Relaxed structures: C

Sheets with different numbers of (0001) layers were taken from layered C, stacked as in the bulk. Each sheet stands free in vacuum, and its atoms and in-plane lattice relaxed.

A sheet of C (R-3m), 4 layers, relaxed in rev-vdW-DF2 (Quantum ESPRESSO):
8
Lattice="2.4649 0 0 -1.2325 2.1347 0 0 0 23.3865" pbc="T T F"
C 0 0 6.471
C 0 1.423 6.471
C 0 0 10.03
C 0 1.423 10.031
C 1.232 0.712 13.356
C 0 1.423 13.356
C 1.232 0.712 16.915
C 0 1.423 16.915
